Relaxed structures: Al2Si4O11

Biaxial strain was applied to Al2Si4O11 in the (001) plane. Positive strain is tensile. The atoms and the rest of the lattice relaxed, so that the only stress is the imposed one.

Al2Si4O11 (P-1), relaxed in HSE06+D3(BJ):
{"group": "P-1", "cell": {"a": 5.166, "b": 5.17, "c": 9.405, "alpha": 85.56, "beta": 79.14, "gamma": 61.41}, "sites": [["Al", "2i", 0.1878, 0.1872, 0.9998], ["O", "1a", 0, 0, 0], ["O", "2i", 0.0614, 0.2779, 0.3665], ["O", "2i", 0.1155, 0.4906, 0.8756], ["O", "2i", 0.3999, 0.1844, 0.634], ["O", "2i", 0.449, 0.074, 0.125], ["O", "2i", 0.4609, 0.646, 0.678], ["Si", "2i", 0.2321, 0.5128, 0.704], ["Si", "2i", 0.4128, 0.1343, 0.2972]]}

Al2Si4O11 (P-1), +0.75% biaxial strain in the (001) plane, relaxed in r2SCAN+D3(BJ):
{"group": "P-1", "cell": {"a": 5.219, "b": 5.225, "c": 9.373, "alpha": 86.0, "beta": 79.54, "gamma": 61.37}, "sites": [["Al", "2i", 0.1871, 0.1866, 0.9999], ["O", "1a", 0, 0, 0], ["O", "2i", 0.0677, 0.2902, 0.3664], ["O", "2i", 0.1167, 0.4887, 0.8758], ["O", "2i", 0.4046, 0.183, 0.6339], ["O", "2i", 0.4442, 0.6563, 0.6764], ["O", "2i", 0.45, 0.0776, 0.1248], ["Si", "2i", 0.2285, 0.511, 0.7033], ["Si", "2i", 0.4174, 0.1365, 0.2979]]}

Al2Si4O11 (P-1), +0.75% biaxial strain in the (001) plane, relaxed in rVV10:
{"group": "P-1", "cell": {"a": 5.269, "b": 5.275, "c": 9.461, "alpha": 85.86, "beta": 79.51, "gamma": 61.48}, "sites": [["Al", "2i", 0.1867, 0.1862, 0.9998], ["O", "1a", 0, 0, 0], ["O", "2i", 0.065, 0.2898, 0.367], ["O", "2i", 0.1193, 0.4879, 0.8759], ["O", "2i", 0.4057, 0.1818, 0.6333], ["O", "2i", 0.4487, 0.0799, 0.1248], ["O", "2i", 0.4491, 0.6531, 0.6747], ["Si", "2i", 0.2311, 0.5097, 0.7029], ["Si", "2i", 0.4148, 0.138, 0.2984]]}

Al2Si4O11 (P-1), +0.75% biaxial strain in the (001) plane, relaxed in HSE06+D3(BJ):
{"group": "P-1", "cell": {"a": 5.204, "b": 5.208, "c": 9.392, "alpha": 85.72, "beta": 79.41, "gamma": 61.41}, "sites": [["Al", "2i", 0.1871, 0.1865, 0.9999], ["O", "1a", 0, 0, 0], ["O", "2i", 0.0673, 0.2863, 0.3653], ["O", "2i", 0.116, 0.4897, 0.8762], ["O", "2i", 0.404, 0.1856, 0.635], ["O", "2i", 0.4457, 0.6574, 0.6779], ["O", "2i", 0.4499, 0.076, 0.1244], ["Si", "2i", 0.2286, 0.5132, 0.7044], ["Si", "2i", 0.417, 0.1342, 0.2967]]}

Al2Si4O11 (P-1), +1.5% biaxial strain in the (001) plane, relaxed in r2SCAN+D3(BJ):
{"group": "P-1", "cell": {"a": 5.258, "b": 5.264, "c": 9.349, "alpha": 86.14, "beta": 79.87, "gamma": 61.37}, "sites": [["Al", "2i", 0.1865, 0.1859, 0.9999], ["O", "1a", 0, 0, 0], ["O", "2i", 0.0741, 0.2965, 0.3651], ["O", "2i", 0.1171, 0.488, 0.8764], ["O", "2i", 0.4058, 0.184, 0.6349], ["O", "2i", 0.4312, 0.6651, 0.6761], ["O", "2i", 0.4514, 0.0797, 0.1242], ["Si", "2i", 0.2246, 0.5115, 0.7035], ["Si", "2i", 0.422, 0.1366, 0.2977]]}

Al2Si4O11 (P-1), +1.5% biaxial strain in the (001) plane, relaxed in rVV10:
{"group": "P-1", "cell": {"a": 5.309, "b": 5.315, "c": 9.435, "alpha": 86.03, "beta": 79.97, "gamma": 61.48}, "sites": [["Al", "2i", 0.1861, 0.1855, 0.9999], ["O", "1a", 0, 0, 0], ["O", "2i", 0.0732, 0.2961, 0.3657], ["O", "2i", 0.119, 0.4873, 0.8765], ["O", "2i", 0.4056, 0.1833, 0.6343], ["O", "2i", 0.4338, 0.6629, 0.6746], ["O", "2i", 0.4507, 0.0816, 0.1242], ["Si", "2i", 0.2258, 0.5105, 0.7031], ["Si", "2i", 0.4208, 0.1377, 0.2981]]}

Al2Si4O11 (P-1), +1.5% biaxial strain in the (001) plane, relaxed in HSE06+D3(BJ):
{"group": "P-1", "cell": {"a": 5.243, "b": 5.247, "c": 9.371, "alpha": 85.9, "beta": 79.76, "gamma": 61.42}, "sites": [["Al", "2i", 0.1864, 0.1859, 0.9999], ["O", "1a", 0, 0, 0], ["O", "2i", 0.0739, 0.2935, 0.3639], ["O", "2i", 0.1165, 0.489, 0.8769], ["O", "2i", 0.4057, 0.1863, 0.6362], ["O", "2i", 0.4319, 0.6666, 0.6776], ["O", "2i", 0.4513, 0.0784, 0.1237], ["Si", "2i", 0.2246, 0.5134, 0.7047], ["Si", "2i", 0.4217, 0.1346, 0.2964]]}

Al2Si4O11 (P-1), +2.25% biaxial strain in the (001) plane, relaxed in r2SCAN+D3(BJ):
{"group": "P-1", "cell": {"a": 5.297, "b": 5.303, "c": 9.317, "alpha": 86.21, "beta": 80.08, "gamma": 61.37}, "sites": [["Al", "2i", 0.1858, 0.1853, 0.9999], ["O", "1a", 0, 0, 0], ["O", "2i", 0.0781, 0.301, 0.3641], ["O", "2i", 0.1182, 0.4874, 0.8769], ["O", "2i", 0.4066, 0.1841, 0.6357], ["O", "2i", 0.4231, 0.6701, 0.6756], ["O", "2i", 0.4522, 0.082, 0.1238], ["Si", "2i", 0.2226, 0.5114, 0.7034], ["Si", "2i", 0.4248, 0.1374, 0.2979]]}

Al2Si4O11 (P-1), +2.25% biaxial strain in the (001) plane, relaxed in rVV10:
{"group": "P-1", "cell": {"a": 5.348, "b": 5.354, "c": 9.405, "alpha": 86.14, "beta": 80.18, "gamma": 61.48}, "sites": [["Al", "2i", 0.1855, 0.1848, 0.9999], ["O", "1a", 0, 0, 0], ["O", "2i", 0.0772, 0.3012, 0.3648], ["O", "2i", 0.1199, 0.4865, 0.8769], ["O", "2i", 0.4068, 0.1833, 0.6351], ["O", "2i", 0.4253, 0.6682, 0.6742], ["O", "2i", 0.4514, 0.0837, 0.1237], ["Si", "2i", 0.2237, 0.5102, 0.7031], ["Si", "2i", 0.4236, 0.1386, 0.2982]]}

Al2Si4O11 (P-1), +2.25% biaxial strain in the (001) plane, relaxed in HSE06+D3(BJ):
{"group": "P-1", "cell": {"a": 5.282, "b": 5.286, "c": 9.342, "alpha": 86.0, "beta": 79.98, "gamma": 61.41}, "sites": [["Al", "2i", 0.1858, 0.1852, 0.9999], ["O", "1a", 0, 0, 0], ["O", "2i", 0.0779, 0.2988, 0.3627], ["O", "2i", 0.1178, 0.4882, 0.8774], ["O", "2i", 0.4069, 0.1862, 0.6372], ["O", "2i", 0.4235, 0.6719, 0.6771], ["O", "2i", 0.4521, 0.0809, 0.1231], ["Si", "2i", 0.2227, 0.513, 0.7046], ["Si", "2i", 0.4245, 0.1357, 0.2964]]}

Al2Si4O11 (P-1), +2.25% biaxial strain in the (001) plane, other dimensions held, relaxed in r2SCAN+D3(BJ):
{"group": "P-1", "cell": {"a": 5.297, "b": 5.303, "c": 9.396, "alpha": 85.73, "beta": 79.01, "gamma": 61.37}, "sites": [["Al", "2i", 0.1858, 0.1853, 0], ["O", "1a", 0, 0, 0], ["O", "2i", 0.0672, 0.3022, 0.3628], ["O", "2i", 0.1213, 0.4872, 0.8773], ["O", "2i", 0.4171, 0.1831, 0.6373], ["O", "2i", 0.4328, 0.6693, 0.6772], ["O", "2i", 0.4483, 0.0822, 0.1232], ["Si", "2i", 0.2313, 0.5105, 0.7045], ["Si", "2i", 0.4161, 0.1382, 0.2964]]}

Al2Si4O11 (P-1), +2.25% biaxial strain in the (001) plane, other dimensions held, relaxed in rVV10:
{"group": "P-1", "cell": {"a": 5.348, "b": 5.354, "c": 9.483, "alpha": 85.6, "beta": 79.08, "gamma": 61.48}, "sites": [["Al", "2i", 0.1854, 0.1849, 0], ["O", "1a", 0, 0, 0], ["O", "2i", 0.0658, 0.302, 0.3636], ["O", "2i", 0.1232, 0.4864, 0.8773], ["O", "2i", 0.4176, 0.1825, 0.6366], ["O", "2i", 0.4355, 0.6674, 0.6757], ["O", "2i", 0.4473, 0.0839, 0.1232], ["Si", "2i", 0.2328, 0.5095, 0.7041], ["Si", "2i", 0.4144, 0.1392, 0.2968]]}

Al2Si4O11 (P-1), +2.25% biaxial strain in the (001) plane, other dimensions held, relaxed in HSE06+D3(BJ):
{"group": "P-1", "cell": {"a": 5.282, "b": 5.286, "c": 9.413, "alpha": 85.47, "beta": 78.91, "gamma": 61.41}, "sites": [["Al", "2i", 0.1857, 0.1853, 0], ["O", "1a", 0, 0, 0], ["O", "2i", 0.0668, 0.2993, 0.3617], ["O", "2i", 0.121, 0.4882, 0.8777], ["O", "2i", 0.4176, 0.1858, 0.6385], ["O", "2i", 0.4333, 0.6715, 0.6785], ["O", "2i", 0.4482, 0.0809, 0.1227], ["Si", "2i", 0.2315, 0.5127, 0.7056], ["Si", "2i", 0.4156, 0.1359, 0.2952]]}
